Relaxed structures: ZrI2

In a sheet of ZrI2, one I atom in 24 (site 1 of 2) was replaced by S, Cl or Br. All runs used one cell of 36 atoms, in which the atoms and the in-plane lattice relaxed.

A sheet of ZrI2, relaxed in HSE06:
36
Lattice="6.8758 -11.2076 0 6.8758 11.2076 0 0 0 17.4695" pbc="T T F"
I 2.878 -4.67 6.547
I 9.754 -4.67 6.547
I 2.878 -0.934 6.547
I 9.754 -0.934 6.547
I 2.878 2.802 6.547
I 9.754 2.802 6.547
I 6.331 -10.274 7.113
I 6.331 -6.538 7.113
I 6.331 -2.802 7.113
I 6.331 0.934 7.113
I 6.331 4.67 7.113
I 6.331 8.406 7.113
Zr 9.035 -6.538 8.689
Zr 2.159 -2.802 8.689
Zr 9.035 -2.802 8.689
Zr 2.159 0.934 8.689
Zr 9.035 0.934 8.689
Zr 9.035 4.67 8.689
Zr 4.717 -4.67 8.78
Zr 4.717 -0.934 8.78
Zr 11.592 -0.934 8.78
Zr 4.717 2.802 8.78
Zr 11.592 2.802 8.78
Zr 4.717 6.538 8.78
I 7.42 -8.406 10.357
I 7.42 -4.67 10.357
I 7.42 -0.934 10.357
I 7.42 2.802 10.357
I 7.42 6.538 10.357
I 7.42 10.274 10.357
I 3.998 -2.802 10.923
I 10.874 -2.802 10.923
I 3.998 0.934 10.923
I 10.874 0.934 10.923
I 3.998 4.67 10.923
I 10.874 4.67 10.923

A sheet of ZrI2, relaxed in r2SCAN+D3(BJ)-ATM:
36
Lattice="6.8786 -11.2686 0 6.8786 11.2686 0 0 0 17.4695" pbc="T T F"
I 2.873 -4.695 6.533
I 9.752 -4.695 6.533
I 2.873 -0.939 6.533
I 9.752 -0.939 6.533
I 2.873 2.817 6.533
I 9.752 2.817 6.533
I 6.332 -10.33 7.098
I 6.332 -6.573 7.098
I 6.332 -2.817 7.098
I 6.332 0.939 7.098
I 6.332 4.695 7.098
I 6.332 8.451 7.098
Zr 9.034 -6.573 8.689
Zr 2.156 -2.817 8.689
Zr 9.034 -2.817 8.689
Zr 2.156 0.939 8.689
Zr 9.034 0.939 8.689
Zr 9.034 4.695 8.689
Zr 4.723 -4.695 8.781
Zr 4.723 -0.939 8.781
Zr 11.602 -0.939 8.781
Zr 4.723 2.817 8.781
Zr 11.602 2.817 8.781
Zr 4.723 6.573 8.781
I 7.425 -8.451 10.371
I 7.425 -4.695 10.371
I 7.425 -0.939 10.371
I 7.425 2.817 10.371
I 7.425 6.573 10.371
I 7.425 10.33 10.371
I 4.006 -2.817 10.936
I 10.884 -2.817 10.936
I 4.006 0.939 10.936
I 10.884 0.939 10.936
I 4.006 4.695 10.936
I 10.884 4.695 10.936

S substituting for I (site 1 of 2) in a sheet of ZrI2, 1 in 24, spin-polarized, relaxed in HSE06:
36
Lattice="6.8692 -11.2337 0 6.8692 11.2337 0 0 0 17.4695" pbc="T T F"
I 9.742 -4.684 6.511
I 2.879 -4.638 6.533
I 9.742 -0.936 6.518
I 2.879 2.765 6.533
I 9.742 2.812 6.511
I 6.346 -10.307 7.1
I 6.329 -6.558 7.069
I 6.289 -2.804 7.111
I 6.289 0.932 7.111
I 6.329 4.686 7.069
I 6.346 8.435 7.1
S 2.833 -0.936 7.159
Zr 9.032 -6.545 8.658
Zr 2.154 -2.835 8.697
Zr 9.028 -2.81 8.655
Zr 11.588 -0.936 8.749
Zr 9.028 0.938 8.655
Zr 2.154 0.963 8.697
Zr 11.585 2.814 8.748
Zr 9.032 4.672 8.658
Zr 4.716 6.548 8.748
Zr 4.715 -4.733 8.771
Zr 4.714 -0.936 8.803
Zr 4.715 2.861 8.771
I 7.394 -8.398 10.342
I 7.419 -4.681 10.33
I 7.45 -0.936 10.347
I 7.419 2.809 10.33
I 7.394 6.526 10.342
I 7.421 10.298 10.376
I 4.01 -2.847 10.931
I 10.87 -2.803 10.884
I 10.87 0.931 10.884
I 4.01 0.975 10.931
I 3.981 4.711 10.909
I 10.85 4.65 10.909

S substituting for I (site 1 of 2) in a sheet of ZrI2, 1 in 24, spin-polarized, relaxed in PBEsol:
36
Lattice="6.7747 -11.0807 0 6.7747 11.0807 0 0 0 17.4695" pbc="T T F"
I 9.633 -4.627 6.526
I 9.627 -0.923 6.536
I 9.633 2.781 6.526
I 2.858 -4.568 6.554
I 2.858 2.721 6.554
I 6.271 -10.167 7.092
I 6.256 -6.463 7.075
I 6.222 -2.763 7.1
S 2.801 -0.923 7.144
I 6.222 0.916 7.1
I 6.256 4.616 7.075
I 6.271 8.32 7.092
Zr 8.876 -2.78 8.648
Zr 8.876 0.934 8.648
Zr 8.88 -6.459 8.654
Zr 2.097 -2.781 8.694
Zr 2.097 0.934 8.694
Zr 8.88 4.612 8.654
Zr 4.678 -4.639 8.779
Zr 4.674 -0.923 8.803
Zr 11.455 -0.923 8.759
Zr 4.678 2.792 8.779
Zr 11.454 2.774 8.757
Zr 4.68 6.46 8.757
I 7.277 -8.284 10.35
I 7.305 -4.617 10.34
I 7.335 -0.923 10.344
I 7.305 2.77 10.34
I 7.277 6.438 10.35
I 7.291 10.157 10.375
I 3.939 -2.798 10.914
I 10.697 -2.769 10.872
I 10.697 0.922 10.872
I 3.939 0.951 10.914
I 3.911 4.635 10.889
I 10.686 4.599 10.889

S substituting for I (site 1 of 2) in a sheet of ZrI2, 1 in 24, spin-polarized, relaxed in r2SCAN:
36
Lattice="6.903 -11.3544 0 6.903 11.3544 0 0 0 17.4695" pbc="T T F"
I 2.88 -4.688 6.521
I 9.783 -4.734 6.495
I 9.778 -0.946 6.506
I 2.88 2.795 6.521
I 9.783 2.841 6.495
I 6.371 -10.419 7.087
I 6.353 -6.626 7.063
I 6.311 -2.834 7.097
I 6.311 0.941 7.097
I 6.353 4.734 7.063
I 6.371 8.527 7.087
S 2.843 -0.946 7.157
Zr 9.077 -6.609 8.658
Zr 2.167 -2.862 8.696
Zr 9.073 -2.847 8.654
Zr 11.645 -0.946 8.749
Zr 2.167 0.969 8.696
Zr 9.073 0.955 8.654
Zr 11.642 2.839 8.748
Zr 9.077 4.717 8.658
Zr 4.739 6.623 8.748
Zr 4.735 -4.779 8.773
Zr 4.737 -0.946 8.803
Zr 4.735 2.886 8.773
I 7.44 -8.49 10.35
I 7.461 -4.73 10.343
I 7.461 2.838 10.343
I 7.44 6.597 10.35
I 7.491 -0.946 10.351
I 7.463 10.408 10.387
I 4.038 -2.876 10.946
I 10.932 -2.833 10.897
I 10.932 0.941 10.897
I 4.038 0.984 10.946
I 10.916 4.7 10.922
I 4.013 4.762 10.922

S substituting for I (site 1 of 2) in a sheet of ZrI2, 1 in 24, spin-polarized, relaxed in r2SCAN+D3(BJ)-ATM:
36
Lattice="6.8681 -11.2967 0 6.8681 11.2967 0 0 0 17.4695" pbc="T T F"
I 2.87 -4.661 6.518
I 9.736 -4.71 6.496
I 9.734 -0.941 6.504
I 2.87 2.778 6.518
I 9.735 2.828 6.496
I 6.344 -10.366 7.084
I 6.326 -6.593 7.055
I 6.285 -2.818 7.094
I 6.285 0.936 7.094
I 6.326 4.711 7.055
I 6.344 8.483 7.084
S 2.83 -0.941 7.152
Zr 9.026 -6.58 8.657
Zr 2.152 -2.846 8.696
Zr 9.022 -2.828 8.654
Zr 9.022 0.945 8.654
Zr 2.152 0.964 8.696
Zr 11.588 2.829 8.748
Zr 9.026 4.697 8.657
Zr 4.72 6.584 8.748
Zr 4.717 -4.758 8.772
Zr 4.716 -0.941 8.805
Zr 11.591 -0.941 8.75
Zr 4.717 2.875 8.772
I 7.419 -4.707 10.345
I 7.419 2.825 10.345
I 7.397 -8.447 10.355
I 7.448 -0.941 10.359
I 7.397 6.564 10.355
I 7.421 10.355 10.391
I 4.015 -2.862 10.948
I 10.874 -2.819 10.898
I 10.874 0.937 10.898
I 4.015 0.979 10.948
I 3.987 4.736 10.924
I 10.855 4.677 10.924

Cl substituting for I (site 1 of 2) in a sheet of ZrI2, 1 in 24, relaxed in HSE06:
36
Lattice="6.8596 -11.1498 0 6.8596 11.1498 0 0 0 17.4695" pbc="T T F"
I 9.735 -4.667 6.513
I 2.874 -4.558 6.539
I 9.739 -0.929 6.508
I 2.874 2.699 6.539
I 9.735 2.809 6.513
Cl 2.854 -0.929 6.964
I 6.346 -10.238 7.1
I 6.318 -6.497 7.089
I 6.287 -2.769 7.083
I 6.287 0.91 7.083
I 6.318 4.639 7.089
I 6.346 8.379 7.1
Zr 9.015 -6.526 8.662
Zr 9.009 -2.788 8.652
Zr 2.166 -2.742 8.729
Zr 2.166 0.884 8.729
Zr 9.009 0.93 8.652
Zr 9.015 4.667 8.662
Zr 4.71 -4.627 8.778
Zr 4.684 -0.929 8.813
Zr 11.564 -0.929 8.759
Zr 4.71 2.769 8.778
Zr 11.57 2.787 8.753
Zr 4.71 6.504 8.753
I 7.399 -8.366 10.343
I 7.409 -4.65 10.33
I 7.404 -0.929 10.332
I 7.409 2.792 10.33
I 7.399 6.507 10.343
I 7.385 10.221 10.408
I 10.833 -2.789 10.897
I 10.833 0.931 10.897
I 10.845 4.64 10.902
I 3.986 4.651 10.902
I 4 -2.797 10.963
I 4 0.938 10.963

Cl substituting for I (site 1 of 2) in a sheet of ZrI2, 1 in 24, relaxed in PBEsol:
36
Lattice="6.762 -11.0249 0 6.762 11.0249 0 0 0 17.4695" pbc="T T F"
I 9.615 -4.613 6.528
I 9.621 -0.919 6.526
I 9.615 2.776 6.528
I 2.849 -4.508 6.556
I 2.849 2.671 6.556
Cl 2.84 -0.919 6.973
I 6.27 -10.123 7.095
I 6.239 -6.422 7.083
I 6.213 -2.737 7.079
I 6.213 0.899 7.079
I 6.239 4.585 7.083
I 6.27 8.286 7.095
Zr 8.854 -2.757 8.646
Zr 8.854 0.919 8.646
Zr 8.859 -6.449 8.655
Zr 2.108 -2.705 8.719
Zr 2.108 0.868 8.719
Zr 8.859 4.612 8.655
Zr 4.669 -4.574 8.786
Zr 4.645 -0.919 8.819
Zr 11.428 -0.919 8.769
Zr 4.669 2.737 8.786
Zr 11.432 2.756 8.761
Zr 4.67 6.431 8.761
I 7.281 -8.273 10.345
I 7.291 -4.599 10.338
I 7.288 -0.919 10.34
I 7.291 2.761 10.338
I 7.281 6.435 10.345
I 7.265 10.106 10.415
I 3.924 -2.764 10.946
I 10.66 -2.759 10.883
I 3.924 0.927 10.946
I 10.66 0.922 10.883
I 3.91 4.599 10.886
I 10.672 4.589 10.886

Cl substituting for I (site 1 of 2) in a sheet of ZrI2, 1 in 24, relaxed in r2SCAN:
36
Lattice="6.8979 -11.2641 0 6.8979 11.2641 0 0 0 17.4695" pbc="T T F"
I 9.778 -4.714 6.499
I 2.879 -4.602 6.527
I 9.784 -0.939 6.494
I 2.879 2.724 6.527
I 9.778 2.837 6.499
Cl 2.862 -0.939 6.959
I 6.377 -10.345 7.09
I 6.345 -6.564 7.077
I 6.312 -2.795 7.071
I 6.312 0.918 7.071
I 6.345 4.687 7.077
I 6.377 8.467 7.09
Zr 9.065 -6.593 8.662
Zr 2.179 -2.768 8.732
Zr 9.06 -2.815 8.652
Zr 2.179 0.89 8.732
Zr 9.06 0.938 8.652
Zr 9.065 4.716 8.662
Zr 4.736 -4.672 8.777
Zr 4.71 -0.939 8.815
Zr 11.629 -0.939 8.757
Zr 4.736 2.795 8.777
Zr 11.634 2.816 8.751
Zr 4.736 6.571 8.751
I 7.457 -4.698 10.338
I 7.452 -0.939 10.343
I 7.457 2.82 10.338
I 7.448 -8.452 10.353
I 7.448 6.574 10.353
I 7.434 10.325 10.422
I 10.904 -2.818 10.909
I 10.904 0.941 10.909
I 4.019 4.699 10.912
I 10.917 4.688 10.912
I 4.033 -2.826 10.979
I 4.033 0.949 10.979

Cl substituting for I (site 1 of 2) in a sheet of ZrI2, 1 in 24, relaxed in r2SCAN+D3(BJ)-ATM:
36
Lattice="6.8609 -11.2084 0 6.8609 11.2084 0 0 0 17.4695" pbc="T T F"
I 9.731 -4.691 6.498
I 2.868 -4.579 6.525
I 9.736 -0.934 6.494
I 2.868 2.711 6.525
I 9.731 2.823 6.498
Cl 2.85 -0.934 6.957
I 6.349 -10.293 7.086
I 6.317 -6.531 7.073
I 6.285 -2.781 7.068
I 6.285 0.913 7.068
I 6.317 4.663 7.073
I 6.349 8.425 7.086
Zr 9.012 -6.56 8.661
Zr 2.162 -2.756 8.73
Zr 9.007 -2.802 8.651
Zr 2.162 0.887 8.73
Zr 9.007 0.934 8.651
Zr 9.012 4.692 8.661
Zr 4.715 -4.65 8.778
Zr 4.69 -0.934 8.816
Zr 11.571 -0.934 8.759
Zr 4.715 2.782 8.778
Zr 11.577 2.802 8.752
Zr 4.716 6.539 8.752
I 7.412 -4.675 10.343
I 7.407 -0.934 10.347
I 7.412 2.807 10.343
I 7.402 -8.409 10.357
I 7.402 6.541 10.357
I 7.388 10.274 10.425
I 10.841 -2.804 10.911
I 10.841 0.936 10.911
I 3.993 4.676 10.914
I 10.854 4.664 10.914
I 4.007 -2.812 10.979
I 4.007 0.944 10.979

Br substituting for I (site 1 of 2) in a sheet of ZrI2, 1 in 24, relaxed in HSE06:
36
Lattice="6.8652 -11.1721 0 6.8652 11.1721 0 0 0 17.4695" pbc="T T F"
I 9.741 -4.668 6.526
I 2.876 -4.602 6.542
I 9.744 -0.931 6.523
I 2.876 2.74 6.542
I 9.741 2.806 6.526
Br 2.862 -0.931 6.785
I 6.34 -10.251 7.104
I 6.322 -6.513 7.098
I 6.302 -2.781 7.095
I 6.302 0.919 7.095
I 6.323 4.651 7.098
I 6.34 8.389 7.104
Zr 9.022 -6.53 8.673
Zr 2.163 -2.769 8.715
Zr 9.018 -2.793 8.667
Zr 2.163 0.907 8.715
Zr 9.018 0.931 8.667
Zr 9.022 4.668 8.673
Zr 4.712 -4.644 8.78
Zr 4.698 -0.931 8.802
Zr 11.574 -0.931 8.767
Zr 4.712 2.782 8.78
Zr 11.578 2.793 8.764
Zr 4.712 6.517 8.764
I 7.413 -4.658 10.341
I 7.41 -0.931 10.343
I 7.413 2.796 10.341
I 7.406 -8.38 10.35
I 7.406 6.518 10.35
I 7.399 10.241 10.387
I 3.999 -2.799 10.949
I 10.848 -2.794 10.907
I 3.999 0.937 10.949
I 10.848 0.932 10.907
I 3.99 4.659 10.911
I 10.855 4.651 10.911

Br substituting for I (site 1 of 2) in a sheet of ZrI2, 1 in 24, relaxed in PBEsol:
36
Lattice="6.7674 -11.0464 0 6.7674 11.0464 0 0 0 17.4695" pbc="T T F"
I 9.621 -4.614 6.542
I 9.625 -0.921 6.54
I 9.621 2.773 6.542
I 2.852 -4.551 6.558
I 2.852 2.71 6.558
Br 2.844 -0.921 6.795
I 6.263 -10.136 7.099
I 6.244 -6.438 7.093
I 6.227 -2.749 7.09
I 6.227 0.908 7.09
I 6.244 4.597 7.093
I 6.263 8.295 7.099
Zr 8.866 -6.455 8.666
Zr 8.862 -2.762 8.66
Zr 2.105 -2.735 8.705
Zr 2.105 0.894 8.705
Zr 8.863 0.921 8.66
Zr 8.866 4.614 8.666
Zr 4.671 -4.591 8.787
Zr 4.659 -0.921 8.809
Zr 11.437 -0.921 8.776
Zr 4.671 2.75 8.787
Zr 11.44 2.762 8.772
Zr 4.672 6.444 8.772
I 7.295 -4.606 10.348
I 7.293 -0.921 10.35
I 7.295 2.764 10.348
I 7.288 -8.286 10.354
I 7.288 6.445 10.354
I 7.279 10.126 10.393
I 3.922 -2.767 10.932
I 10.674 -2.763 10.892
I 3.922 0.926 10.932
I 10.674 0.922 10.892
I 3.914 4.606 10.895
I 10.681 4.599 10.895

Br substituting for I (site 1 of 2) in a sheet of ZrI2, 1 in 24, relaxed in r2SCAN:
36
Lattice="6.9042 -11.2876 0 6.9042 11.2876 0 0 0 17.4695" pbc="T T F"
I 9.785 -4.716 6.513
I 2.881 -4.648 6.53
I 9.789 -0.941 6.51
I 2.881 2.767 6.53
I 9.785 2.835 6.513
Br 2.868 -0.941 6.778
I 6.371 -10.358 7.094
I 6.351 -6.58 7.087
I 6.329 -2.809 7.084
I 6.329 0.927 7.084
I 6.351 4.699 7.087
I 6.371 8.477 7.094
Zr 9.073 -6.598 8.673
Zr 2.176 -2.797 8.717
Zr 9.07 -2.821 8.667
Zr 2.176 0.915 8.717
Zr 9.07 0.94 8.667
Zr 9.073 4.717 8.673
Zr 4.738 -4.691 8.779
Zr 4.725 -0.941 8.803
Zr 11.64 -0.941 8.766
Zr 4.738 2.809 8.779
Zr 11.643 2.822 8.762
Zr 4.739 6.584 8.762
I 7.456 -8.467 10.36
I 7.462 -4.705 10.35
I 7.459 -0.941 10.354
I 7.462 2.824 10.35
I 7.456 6.586 10.36
I 7.448 10.347 10.399
I 10.92 -2.823 10.919
I 10.92 0.942 10.919
I 4.023 4.707 10.922
I 10.928 4.699 10.922
I 4.032 -2.828 10.963
I 4.032 0.947 10.963

Br substituting for I (site 1 of 2) in a sheet of ZrI2, 1 in 24, relaxed in r2SCAN+D3(BJ)-ATM:
36
Lattice="6.867 -11.2317 0 6.867 11.2317 0 0 0 17.4695" pbc="T T F"
I 9.738 -4.693 6.512
I 2.87 -4.625 6.528
I 9.741 -0.936 6.509
I 2.87 2.753 6.528
I 9.738 2.821 6.512
Br 2.857 -0.936 6.776
I 6.343 -10.307 7.09
I 6.322 -6.547 7.083
I 6.301 -2.795 7.08
I 6.301 0.923 7.08
I 6.322 4.675 7.083
I 6.343 8.435 7.09
Zr 9.02 -6.565 8.672
Zr 2.159 -2.784 8.716
Zr 9.016 -2.808 8.666
Zr 2.159 0.912 8.716
Zr 9.016 0.936 8.666
Zr 9.02 4.693 8.672
Zr 4.717 -4.667 8.78
Zr 4.704 -0.936 8.804
Zr 11.582 -0.936 8.767
Zr 4.718 2.796 8.78
Zr 11.585 2.808 8.764
Zr 4.718 6.552 8.764
I 7.41 -8.425 10.365
I 7.416 -4.682 10.354
I 7.413 -0.936 10.358
I 7.416 2.81 10.354
I 7.41 6.553 10.365
I 7.402 10.296 10.402
I 10.857 -2.809 10.92
I 10.857 0.937 10.92
I 3.997 4.684 10.924
I 10.864 4.676 10.924
I 4.006 -2.814 10.964
I 4.006 0.942 10.964
